Relaxed structures: TiPd2In

Films of TiPd2In were cut with (10-10) or (11-20) faces. Each has the bulk's composition, and bare surfaces. Indices refer to the conventional cell of the ordered crystal (P63/mmc). The in-plane lattice was held at the bulk's, and all atoms relaxed.

The (11-20) surface of TiPd2In (P63/mmc), 8.7 Å film, relaxed in r2SCAN:
32
Lattice="8.2638 0 0 0 7.6131 0 0 0 19.5593" pbc="T T F"
In 6.198 1.359 6.417
In 2.066 6.254 6.417
Pd 0.701 1.256 6.505
Pd 3.431 1.256 6.505
Pd 4.833 6.357 6.505
Pd 7.563 6.357 6.505
Ti 0 3.807 6.643
Ti 4.132 3.807 6.643
Ti 0 0 8.586
Ti 4.132 0 8.586
In 2.066 2.529 8.633
In 6.198 5.085 8.633
Pd 4.84 2.562 8.751
Pd 7.555 2.562 8.751
Pd 0.708 5.051 8.751
Pd 3.424 5.051 8.751
Pd 0.708 1.245 10.808
Pd 3.424 1.245 10.808
Pd 4.84 6.368 10.808
Pd 7.555 6.368 10.808
In 6.198 1.278 10.927
In 2.066 6.335 10.927
Ti 0 3.807 10.973
Ti 4.132 3.807 10.973
Ti 0 0 12.917
Ti 4.132 0 12.917
In 2.066 2.447 13.142
Pd 4.833 2.55 13.054
Pd 7.563 2.55 13.054
Pd 0.701 5.063 13.054
Pd 3.431 5.063 13.054
In 6.198 5.166 13.142

The (11-20) surface of TiPd2In (P63/mmc), 8.7 Å film, relaxed in PBEsol:
32
Lattice="8.1909 0 0 0 7.574 0 0 0 19.5593" pbc="T T F"
Pd 0.692 1.258 6.517
Pd 3.403 1.258 6.517
In 6.143 1.313 6.464
In 2.048 6.261 6.464
Pd 4.788 6.316 6.517
Pd 7.499 6.316 6.517
Ti 0 3.787 6.655
Ti 4.095 3.787 6.655
Ti 0 0 8.594
Ti 4.095 0 8.594
In 2.048 2.515 8.642
In 6.143 5.059 8.642
Pd 4.797 2.549 8.753
Pd 7.49 2.549 8.753
Pd 0.701 5.025 8.753
Pd 3.394 5.025 8.753
Pd 0.701 1.238 10.807
Pd 3.394 1.238 10.807
Pd 4.797 6.336 10.807
Pd 7.49 6.336 10.807
In 6.143 1.272 10.917
In 2.048 6.302 10.917
Ti 0 3.787 10.965
Ti 4.095 3.787 10.965
Ti 0 0 12.904
Ti 4.095 0 12.904
Pd 4.788 2.529 13.043
Pd 7.499 2.529 13.043
Pd 0.692 5.045 13.043
Pd 3.403 5.045 13.043
In 2.048 2.474 13.095
In 6.143 5.1 13.095
